Relaxed structures: Mg2BiVO6

In Mg2BiVO6, one O atom in 24 (4-fold site) was replaced by S, Cl or Se. All runs used one cell of 40 atoms, in which the atoms and the lattice relaxed.

Mg2BiVO6 (Cmcm), relaxed in r2SCAN:
{"group": "Cmcm", "cell": {"a": 7.909, "b": 12.311, "c": 5.447}, "sites": [["Bi", "4c", 0, 0.0921, 0.25], ["Mg", "8g", 0.1918, 0.4114, 0.25], ["O", "8e", 0.1692, 0, 0], ["O", "8f", 0, 0.3838, 0.0084], ["O", "8g", 0.1744, 0.2239, 0.75], ["V", "4c", 0, 0.3019, 0.75]]}

Mg2BiVO6 (Cmcm), relaxed in PBEsol:
{"group": "Cmcm", "cell": {"a": 7.926, "b": 12.281, "c": 5.446}, "sites": [["Bi", "4c", 0, 0.0926, 0.25], ["Mg", "8g", 0.1919, 0.4114, 0.25], ["O", "8e", 0.1693, 0, 0], ["O", "8f", 0, 0.3845, 0.0085], ["O", "8g", 0.1746, 0.2246, 0.75], ["V", "4c", 0, 0.3025, 0.75]]}

Mg2BiVO6 (Cmcm), relaxed in r2SCAN+D3(BJ):
{"group": "Cmcm", "cell": {"a": 7.878, "b": 12.215, "c": 5.43}, "sites": [["Bi", "4c", 0, 0.0934, 0.25], ["Mg", "8g", 0.1917, 0.4121, 0.25], ["O", "8e", 0.1691, 0, 0], ["O", "8f", 0, 0.3847, 0.0085], ["O", "8g", 0.1755, 0.2243, 0.75], ["V", "4c", 0, 0.3023, 0.75]]}

Mg2BiVO6 (Cmcm), relaxed in HSE06:
{"group": "Cmcm", "cell": {"a": 7.912, "b": 12.377, "c": 5.439}, "sites": [["Bi", "4c", 0, 0.0901, 0.25], ["Mg", "8g", 0.1919, 0.4101, 0.25], ["O", "8e", 0.1686, 0, 0], ["O", "8f", 0, 0.3822, 0.0076], ["O", "8g", 0.1722, 0.2237, 0.75], ["V", "4c", 0, 0.3013, 0.75]]}

S substituting for O (4-fold site) in Mg2BiVO6 (Cmcm), 1 in 24, relaxed in r2SCAN:
{"group": "C2", "cell": {"a": 16.263, "b": 7.994, "c": 11.075, "beta": 130.21}, "sites": [["Bi", "4c", 0.0906, 0.9808, 0.9492], ["Bi", "4c", 0.0943, 0.9904, 0.4731], ["Mg", "4c", 0.085, 0.3014, 0.7168], ["Mg", "4c", 0.0858, 0.6829, 0.7181], ["Mg", "4c", 0.0945, 0.6956, 0.2209], ["Mg", "4c", 0.1088, 0.3171, 0.2587], ["O", "2a", 0, 0.8177, 0], ["O", "2b", 0, 0.1638, 0.5], ["O", "2b", 0, 0.8195, 0.5], ["O", "4c", 0.0069, 0.8231, 0.2599], ["O", "4c", 0.0093, 0.1564, 0.2656], ["O", "4c", 0.1066, 0.5047, 0.372], ["O", "4c", 0.1144, 0.4935, 0.8767], ["O", "4c", 0.1184, 0.494, 0.6378], ["O", "4c", 0.1406, 0.5045, 0.1633], ["O", "4c", 0.2148, 0.8295, 0.846], ["O", "4c", 0.2195, 0.8506, 0.3477], ["O", "4c", 0.2199, 0.171, 0.856], ["O", "4c", 0.2449, 0.1967, 0.3716], ["S", "2a", 0, 0.1984, 0], ["V", "4c", 0.1928, 0.5104, 0.5768], ["V", "4c", 0.2035, 0.4976, 0.0825]]}

S substituting for O (4-fold site) in Mg2BiVO6 (Cmcm), 1 in 24, relaxed in PBEsol:
{"group": "C2", "cell": {"a": 16.224, "b": 8.001, "c": 11.059, "beta": 130.18}, "sites": [["Bi", "4c", 0.0898, 0.9853, 0.4473], ["Bi", "4c", 0.0959, 0.9851, 0.9753], ["Mg", "4c", 0.0826, 0.2988, 0.2149], ["Mg", "4c", 0.0859, 0.6799, 0.2188], ["Mg", "4c", 0.0946, 0.6979, 0.7201], ["Mg", "4c", 0.1117, 0.318, 0.7612], ["O", "2a", 0, 0.1597, 0], ["O", "2a", 0, 0.8143, 0], ["O", "2b", 0, 0.8212, 0.5], ["O", "4c", 0.0063, 0.8226, 0.7598], ["O", "4c", 0.0132, 0.1559, 0.7683], ["O", "4c", 0.105, 0.5062, 0.8702], ["O", "4c", 0.1142, 0.491, 0.3762], ["O", "4c", 0.1175, 0.4903, 0.1366], ["O", "4c", 0.143, 0.5069, 0.6656], ["O", "4c", 0.2158, 0.8257, 0.3473], ["O", "4c", 0.217, 0.1667, 0.3579], ["O", "4c", 0.2175, 0.858, 0.8488], ["O", "4c", 0.2495, 0.7033, 0.1246], ["S", "2b", 0, 0.2039, 0.5], ["V", "4c", 0.1914, 0.5131, 0.0751], ["V", "4c", 0.2044, 0.4959, 0.582]]}

S substituting for O (4-fold site) in Mg2BiVO6 (Cmcm), 1 in 24, relaxed in r2SCAN+D3(BJ):
{"group": "C2", "cell": {"a": 16.16, "b": 7.963, "c": 11.042, "beta": 130.38}, "sites": [["Bi", "4c", 0.0922, 0.9806, 0.9509], ["Bi", "4c", 0.0956, 0.9903, 0.4743], ["Mg", "4c", 0.0844, 0.3012, 0.7163], ["Mg", "4c", 0.0849, 0.6824, 0.7175], ["Mg", "4c", 0.0937, 0.6954, 0.2204], ["Mg", "4c", 0.1078, 0.3173, 0.2585], ["O", "2a", 0, 0.8171, 0], ["O", "2b", 0, 0.1641, 0.5], ["O", "2b", 0, 0.819, 0.5], ["O", "4c", 0.0067, 0.8238, 0.2597], ["O", "4c", 0.0092, 0.1562, 0.2655], ["O", "4c", 0.1049, 0.5052, 0.3714], ["O", "4c", 0.113, 0.493, 0.8761], ["O", "4c", 0.1183, 0.4938, 0.6385], ["O", "4c", 0.14, 0.504, 0.1638], ["O", "4c", 0.215, 0.8287, 0.846], ["O", "4c", 0.2194, 0.8503, 0.3482], ["O", "4c", 0.2208, 0.1723, 0.8567], ["O", "4c", 0.2454, 0.1983, 0.3723], ["S", "2a", 0, 0.1978, 0], ["V", "4c", 0.1926, 0.5109, 0.5769], ["V", "4c", 0.2028, 0.4974, 0.0824]]}

S substituting for O (4-fold site) in Mg2BiVO6 (Cmcm), 1 in 24, relaxed in HSE06:
{"group": "C2", "cell": {"a": 16.311, "b": 7.997, "c": 11.055, "beta": 129.97}, "sites": [["Bi", "4c", 0.0886, 0.9804, 0.4476], ["Bi", "4c", 0.092, 0.9916, 0.9705], ["Mg", "4c", 0.0867, 0.302, 0.2186], ["Mg", "4c", 0.0873, 0.6839, 0.2193], ["Mg", "4c", 0.0959, 0.6955, 0.7221], ["Mg", "4c", 0.1097, 0.3171, 0.7585], ["O", "2a", 0, 0.1634, 0], ["O", "2a", 0, 0.822, 0], ["O", "2b", 0, 0.8192, 0.5], ["O", "4c", 0.0071, 0.8232, 0.7598], ["O", "4c", 0.0081, 0.1561, 0.7647], ["O", "4c", 0.1093, 0.504, 0.8737], ["O", "4c", 0.1166, 0.4944, 0.3783], ["O", "4c", 0.1192, 0.4948, 0.1375], ["O", "4c", 0.1407, 0.5047, 0.6616], ["O", "4c", 0.2144, 0.8328, 0.3456], ["O", "4c", 0.2203, 0.1704, 0.3558], ["O", "4c", 0.2208, 0.8493, 0.8483], ["O", "4c", 0.2428, 0.1914, 0.8694], ["S", "2b", 0, 0.1978, 0.5], ["V", "4c", 0.1935, 0.5088, 0.0771], ["V", "4c", 0.2042, 0.4985, 0.5826]]}

Cl substituting for O (4-fold site) in Mg2BiVO6 (Cmcm), 1 in 24, spin-polarized, relaxed in r2SCAN:
{"group": "C2", "cell": {"a": 15.985, "b": 8.019, "c": 11.155, "beta": 130.43}, "sites": [["Bi", "4c", 0.0903, 0.0069, 0.4624], ["Bi", "4c", 0.1075, 0.9431, 0.9589], ["Cl", "2a", 0, 0.1882, 0], ["Mg", "4c", 0.0829, 0.6918, 0.7097], ["Mg", "4c", 0.0947, 0.3138, 0.2501], ["Mg", "4c", 0.0982, 0.6866, 0.2233], ["Mg", "4c", 0.0985, 0.3068, 0.7274], ["O", "2a", 0, 0.8038, 0], ["O", "2b", 0, 0.1773, 0.5], ["O", "2b", 0, 0.8313, 0.5], ["O", "4c", 0.0069, 0.1578, 0.7469], ["O", "4c", 0.0097, 0.8186, 0.258], ["O", "4c", 0.1077, 0.5056, 0.3734], ["O", "4c", 0.1136, 0.4973, 0.8728], ["O", "4c", 0.1224, 0.5043, 0.6412], ["O", "4c", 0.1377, 0.4875, 0.1627], ["O", "4c", 0.1928, 0.8776, 0.8421], ["O", "4c", 0.2185, 0.1592, 0.3529], ["O", "4c", 0.2371, 0.813, 0.3671], ["O", "4c", 0.245, 0.7197, 0.1182], ["V", "4c", 0.1959, 0.4964, 0.5765], ["V", "4c", 0.1973, 0.5137, 0.077]]}

Cl substituting for O (4-fold site) in Mg2BiVO6 (Cmcm), 1 in 24, spin-polarized, relaxed in PBEsol:
{"group": "C2", "cell": {"a": 15.984, "b": 8.019, "c": 11.138, "beta": 130.49}, "sites": [["Bi", "4c", 0.0929, 0.0097, 0.9655], ["Bi", "4c", 0.1059, 0.9485, 0.4573], ["Cl", "2b", 0, 0.1873, 0.5], ["Mg", "4c", 0.0808, 0.694, 0.2077], ["Mg", "4c", 0.0958, 0.3134, 0.7514], ["Mg", "4c", 0.0968, 0.3075, 0.225], ["Mg", "4c", 0.0989, 0.6881, 0.7235], ["O", "2a", 0, 0.1808, 0], ["O", "2a", 0, 0.8346, 0], ["O", "2b", 0, 0.8071, 0.5], ["O", "4c", 0.0074, 0.158, 0.2484], ["O", "4c", 0.0121, 0.8217, 0.7611], ["O", "4c", 0.107, 0.5066, 0.8717], ["O", "4c", 0.1129, 0.4983, 0.3738], ["O", "4c", 0.1225, 0.5061, 0.1424], ["O", "4c", 0.1373, 0.4866, 0.6601], ["O", "4c", 0.1949, 0.8752, 0.3431], ["O", "4c", 0.2158, 0.152, 0.8508], ["O", "4c", 0.2424, 0.8056, 0.8715], ["O", "4c", 0.2478, 0.7159, 0.6201], ["V", "4c", 0.1951, 0.4934, 0.0759], ["V", "4c", 0.1986, 0.5144, 0.5773]]}

Cl substituting for O (4-fold site) in Mg2BiVO6 (Cmcm), 1 in 24, spin-polarized, relaxed in r2SCAN+D3(BJ):
{"group": "C2", "cell": {"a": 15.895, "b": 7.985, "c": 11.122, "beta": 130.57}, "sites": [["Bi", "4c", 0.0917, 0.0069, 0.4638], ["Bi", "4c", 0.1086, 0.9451, 0.96], ["Cl", "2a", 0, 0.1886, 0], ["Mg", "4c", 0.0816, 0.6914, 0.7093], ["Mg", "4c", 0.0935, 0.315, 0.2499], ["Mg", "4c", 0.0979, 0.6875, 0.2229], ["Mg", "4c", 0.0981, 0.3064, 0.7266], ["O", "2a", 0, 0.805, 0], ["O", "2b", 0, 0.1779, 0.5], ["O", "2b", 0, 0.831, 0.5], ["O", "4c", 0.0072, 0.1576, 0.7469], ["O", "4c", 0.0102, 0.8203, 0.2581], ["O", "4c", 0.1063, 0.5075, 0.3731], ["O", "4c", 0.112, 0.4962, 0.8723], ["O", "4c", 0.1226, 0.5047, 0.6424], ["O", "4c", 0.1374, 0.4873, 0.1636], ["O", "4c", 0.1934, 0.8758, 0.8424], ["O", "4c", 0.2171, 0.1583, 0.3514], ["O", "4c", 0.2389, 0.8102, 0.3696], ["O", "4c", 0.2449, 0.7196, 0.1182], ["V", "4c", 0.1958, 0.4961, 0.5768], ["V", "4c", 0.1967, 0.5131, 0.0771]]}

Se substituting for O (4-fold site) in Mg2BiVO6 (Cmcm), 1 in 24, relaxed in r2SCAN:
{"group": "C2", "cell": {"a": 16.241, "b": 8.014, "c": 11.11, "beta": 129.89}, "sites": [["Bi", "4c", 0.0892, 0.9799, 0.4446], ["Bi", "4c", 0.0952, 0.9885, 0.9755], ["Mg", "4c", 0.0822, 0.3007, 0.2169], ["Mg", "4c", 0.0843, 0.6809, 0.2194], ["Mg", "4c", 0.0963, 0.6982, 0.7221], ["Mg", "4c", 0.1162, 0.3188, 0.7718], ["O", "2a", 0, 0.1626, 0], ["O", "2a", 0, 0.817, 0], ["O", "2b", 0, 0.8169, 0.5], ["O", "4c", 0.0091, 0.8226, 0.7621], ["O", "4c", 0.0134, 0.1546, 0.7704], ["O", "4c", 0.1014, 0.5036, 0.8729], ["O", "4c", 0.1158, 0.4938, 0.3828], ["O", "4c", 0.1181, 0.4922, 0.1418], ["O", "4c", 0.1497, 0.5077, 0.6771], ["O", "4c", 0.2126, 0.8287, 0.3446], ["O", "4c", 0.2154, 0.168, 0.3557], ["O", "4c", 0.2218, 0.8523, 0.8518], ["O", "4c", 0.2499, 0.6972, 0.1233], ["Se", "2b", 0, 0.2134, 0.5], ["V", "4c", 0.1898, 0.5101, 0.0763], ["V", "4c", 0.2067, 0.4973, 0.5868]]}

Se substituting for O (4-fold site) in Mg2BiVO6 (Cmcm), 1 in 24, relaxed in PBEsol:
{"group": "C2", "cell": {"a": 16.174, "b": 8.011, "c": 11.077, "beta": 129.68}, "sites": [["Bi", "4c", 0.0875, 0.9943, 0.9411], ["Bi", "4c", 0.0973, 0.9814, 0.4781], ["Mg", "4c", 0.077, 0.2969, 0.7129], ["Mg", "4c", 0.0845, 0.6765, 0.7211], ["Mg", "4c", 0.0956, 0.7056, 0.2193], ["Mg", "4c", 0.1222, 0.3231, 0.2774], ["O", "2a", 0, 0.8269, 0], ["O", "2b", 0, 0.1572, 0.5], ["O", "2b", 0, 0.8089, 0.5], ["O", "4c", 0.0068, 0.8249, 0.2606], ["O", "4c", 0.0221, 0.1565, 0.276], ["O", "4c", 0.0975, 0.5071, 0.3698], ["O", "4c", 0.1167, 0.4906, 0.8842], ["O", "4c", 0.1176, 0.4855, 0.6418], ["O", "4c", 0.157, 0.5161, 0.1847], ["O", "4c", 0.2023, 0.1475, 0.8541], ["O", "4c", 0.2195, 0.8117, 0.8508], ["O", "4c", 0.2205, 0.8616, 0.3575], ["O", "4c", 0.2424, 0.705, 0.619], ["Se", "2a", 0, 0.2318, 0], ["V", "4c", 0.1871, 0.5133, 0.5733], ["V", "4c", 0.2096, 0.49, 0.0876]]}

Se substituting for O (4-fold site) in Mg2BiVO6 (Cmcm), 1 in 24, relaxed in r2SCAN+D3(BJ):
{"group": "C2", "cell": {"a": 16.138, "b": 7.981, "c": 11.077, "beta": 130.06}, "sites": [["Bi", "4c", 0.0908, 0.9805, 0.9462], ["Bi", "4c", 0.0966, 0.9884, 0.4769], ["Mg", "4c", 0.0814, 0.3008, 0.7163], ["Mg", "4c", 0.0832, 0.6803, 0.7188], ["Mg", "4c", 0.0955, 0.6984, 0.2214], ["Mg", "4c", 0.1155, 0.3192, 0.2723], ["O", "2a", 0, 0.8167, 0], ["O", "2b", 0, 0.163, 0.5], ["O", "2b", 0, 0.8164, 0.5], ["O", "4c", 0.009, 0.8237, 0.2619], ["O", "4c", 0.0137, 0.1546, 0.2705], ["O", "4c", 0.0989, 0.5041, 0.3721], ["O", "4c", 0.1144, 0.4935, 0.8827], ["O", "4c", 0.1183, 0.492, 0.6432], ["O", "4c", 0.1498, 0.5075, 0.1789], ["O", "4c", 0.2131, 0.827, 0.8448], ["O", "4c", 0.2155, 0.1682, 0.8557], ["O", "4c", 0.2223, 0.8514, 0.3533], ["O", "4c", 0.2495, 0.6984, 0.6225], ["Se", "2a", 0, 0.2136, 0], ["V", "4c", 0.1893, 0.5104, 0.5763], ["V", "4c", 0.2063, 0.4967, 0.0872]]}

Se substituting for O (4-fold site) in Mg2BiVO6 (Cmcm), 1 in 24, relaxed in HSE06:
{"group": "C2", "cell": {"a": 16.291, "b": 8.019, "c": 11.095, "beta": 129.64}, "sites": [["Bi", "4c", 0.0875, 0.9783, 0.9434], ["Bi", "4c", 0.0927, 0.9898, 0.4723], ["Mg", "4c", 0.0846, 0.3012, 0.7191], ["Mg", "4c", 0.0862, 0.6823, 0.7206], ["Mg", "4c", 0.0976, 0.6976, 0.2233], ["Mg", "4c", 0.1165, 0.3186, 0.2708], ["O", "2a", 0, 0.8179, 0], ["O", "2b", 0, 0.162, 0.5], ["O", "2b", 0, 0.82, 0.5], ["O", "4c", 0.0092, 0.8221, 0.262], ["O", "4c", 0.0113, 0.1539, 0.2689], ["O", "4c", 0.1053, 0.5028, 0.3752], ["O", "4c", 0.1178, 0.4946, 0.8839], ["O", "4c", 0.1188, 0.4932, 0.6411], ["O", "4c", 0.1485, 0.5074, 0.1736], ["O", "4c", 0.2121, 0.8331, 0.8442], ["O", "4c", 0.217, 0.1688, 0.8561], ["O", "4c", 0.2226, 0.8512, 0.351], ["O", "4c", 0.2476, 0.1923, 0.374], ["Se", "2a", 0, 0.2113, 0], ["V", "4c", 0.1909, 0.5087, 0.5771], ["V", "4c", 0.207, 0.4986, 0.0863]]}
